Relaxed structures: TaNbP2

One point defect at a time was put into TaNbP2: P vacancy (next to 1 Nb and 5 Ta); Nb vacancy (site 2 of 2). The perfect cell has 32 atoms. Its lattice was held, and the atoms relaxed.

TaNbP2 (Pc), relaxed in r2SCAN:
{"group": "Pc", "cell": {"a": 4.711, "b": 9.421, "c": 6.181, "beta": 112.4}, "sites": [["Nb", "2a", 0.5017, 0.0627, 0.5015], ["Nb", "2a", 0.9986, 0.188, 0.0008], ["P", "2a", 0.416, 0.1878, 0.8346], ["P", "2a", 0.4183, 0.3127, 0.3339], ["P", "2a", 0.9156, 0.4377, 0.8326], ["P", "2a", 0.9187, 0.0627, 0.3359], ["Ta", "2a", 0.002, 0.313, 0.5001], ["Ta", "2a", 0.4987, 0.4377, 0.9995]]}

TaNbP2 (Pc), relaxed in PBEsol:
{"group": "Pc", "cell": {"a": 4.686, "b": 9.371, "c": 6.116, "beta": 112.52}, "sites": [["Nb", "2a", 0.5016, 0.0627, 0.5009], ["Nb", "2a", 0.9985, 0.1878, 0.0003], ["P", "2a", 0.4166, 0.1874, 0.8352], ["P", "2a", 0.4183, 0.3123, 0.3343], ["P", "2a", 0.9157, 0.4374, 0.8333], ["P", "2a", 0.919, 0.0624, 0.3362], ["Ta", "2a", 0.0016, 0.3129, 0.4997], ["Ta", "2a", 0.4983, 0.4377, 0.999]]}

A neutral P vacancy (next to 1 Nb and 5 Ta) in TaNbP2 (Pc), 32-atom cell, relaxed in r2SCAN:
31
Lattice="2.3556 0 -5.7143 7.0662 0 5.714 -4.7109 -9.4214 0.0001" pbc="T T T"
P -1.138 -6.439 -3.764
P 1.164 -4.16 -3.804
P 3.524 -1.775 -3.807
Ta 1.202 -6.486 -2.855
Ta 3.527 -4.126 -2.853
Nb 1.167 -1.779 -2.854
Nb -1.18 -8.83 -2.848
P -2.328 -7.612 -0.938
P 2.33 -7.636 -0.948
P 4.71 -5.302 -0.949
P 2.32 -2.986 -0.945
P 4.709 -0.591 -0.939
Nb -0.002 -7.665 0.003
Nb 4.707 -7.647 0.004
Ta -2.386 -5.288 0.004
Ta 2.372 -5.306 -0.004
Ta -0.006 -2.935 0.005
Ta 4.715 -2.95 -0.008
Nb 2.361 -0.593 0.003
Nb 7.072 -0.593 0.001
P -1.171 -8.828 1.911
P 3.534 -8.821 1.919
P 1.165 -6.453 1.878
P 3.535 -4.138 1.891
P 5.886 -1.774 1.902
Ta 5.873 -4.107 2.847
Nb 1.178 -8.819 2.867
Ta 3.544 -6.474 2.857
Nb 3.537 -1.778 2.865
P 4.741 -2.965 4.763
P 7.073 -0.589 4.778

A neutral P vacancy (next to 1 Nb and 5 Ta) in TaNbP2 (Pc), 32-atom cell, relaxed in PBEsol:
31
Lattice="2.343 0 -5.6498 7.0289 0 5.6498 -4.686 -9.3712 0" pbc="T T T"
P 1.158 -4.133 -3.755
P 3.507 -1.762 -3.765
P -1.135 -6.41 -3.73
Nb -1.174 -8.785 -2.822
Ta 1.188 -6.448 -2.814
Ta 3.511 -4.103 -2.822
Nb 1.163 -1.767 -2.825
P -2.321 -7.582 -0.927
P 2.322 -7.603 -0.93
P 4.685 -5.276 -0.931
P 2.315 -2.959 -0.932
P 4.687 -0.579 -0.927
Nb -0.003 -7.613 -0.002
Nb 4.682 -7.61 0.002
Ta -2.358 -5.26 -0.007
Ta 2.347 -5.277 -0.009
Ta -0.005 -2.933 -0.002
Ta 4.692 -2.931 -0.009
Nb 2.349 -0.588 0
Nb 7.034 -0.59 0.002
P -1.164 -8.778 1.89
P 3.514 -8.778 1.9
P 1.156 -6.423 1.865
P 3.516 -4.113 1.871
P 5.856 -1.763 1.889
Nb 1.172 -8.775 2.833
Ta 3.522 -6.44 2.82
Ta 5.845 -4.092 2.819
Nb 3.517 -1.764 2.829
P 4.711 -2.941 4.711
P 7.035 -0.589 4.727

A neutral Nb vacancy (site 2 of 2) in TaNbP2 (Pc), 32-atom cell, relaxed in r2SCAN:
31
Lattice="2.3556 0 -5.7143 7.0662 0 5.714 -4.7109 -9.4214 0.0001" pbc="T T T"
P -1.158 -6.471 -3.871
P 1.171 -4.114 -3.82
P 3.541 -1.756 -3.8
Ta 1.178 -6.468 -2.855
Ta 3.536 -4.128 -2.854
Nb -1.198 -8.813 -2.839
Nb 1.155 -1.755 -2.848
P 0.001 -5.299 -0.962
P 2.362 -2.95 -0.97
P 4.718 -0.587 -0.956
P -2.357 -7.669 -0.906
P 2.342 -7.631 -0.934
P 4.682 -5.316 -0.93
Nb -0.007 -7.652 0.001
Ta -2.356 -5.294 -0.011
Ta 2.344 -5.297 -0.015
Ta 4.719 -2.953 -0.015
Ta 0.012 -2.943 0.002
Nb 2.373 -0.597 -0.009
Nb 7.068 -0.581 0.008
P -1.209 -8.831 1.918
P 3.489 -8.821 1.901
P 1.23 -6.485 1.935
P 3.527 -4.148 1.892
P 5.884 -1.774 1.894
Ta 5.886 -4.149 2.848
Nb 1.159 -8.873 2.903
Ta 3.597 -6.447 2.908
Nb 3.532 -1.754 2.857
P 4.721 -2.943 4.748
P 7.086 -0.591 4.809

A neutral Nb vacancy (site 2 of 2) in TaNbP2 (Pc), 32-atom cell, relaxed in PBEsol:
31
Lattice="2.343 0 -5.6498 7.0289 0 5.6498 -4.686 -9.3712 0" pbc="T T T"
P -1.16 -6.452 -3.846
P 1.167 -4.084 -3.77
P 3.522 -1.746 -3.748
Nb -1.195 -8.768 -2.809
Ta 1.174 -6.434 -2.825
Ta 3.518 -4.111 -2.819
Nb 1.15 -1.736 -2.819
P 2.346 -2.929 -0.958
P -2.364 -7.632 -0.881
P 2.352 -7.596 -0.912
P -0.001 -5.274 -0.95
P 4.659 -5.316 -0.902
P 4.69 -0.581 -0.944
Nb -0.006 -7.612 -0.001
Ta -2.34 -5.261 -0.011
Ta 2.328 -5.265 -0.013
Ta 0.012 -2.918 -0.001
Ta 4.694 -2.944 -0.017
Nb 2.362 -0.599 -0.003
Nb 7.024 -0.585 0
P 3.485 -8.766 1.846
P -1.199 -8.786 1.904
P 1.217 -6.455 1.912
P 3.507 -4.122 1.877
P 5.853 -1.762 1.878
Ta 5.854 -4.127 2.809
Nb 3.512 -1.75 2.824
Nb 1.162 -8.817 2.86
Ta 3.57 -6.424 2.867
P 4.697 -2.925 4.693
P 7.05 -0.552 4.766
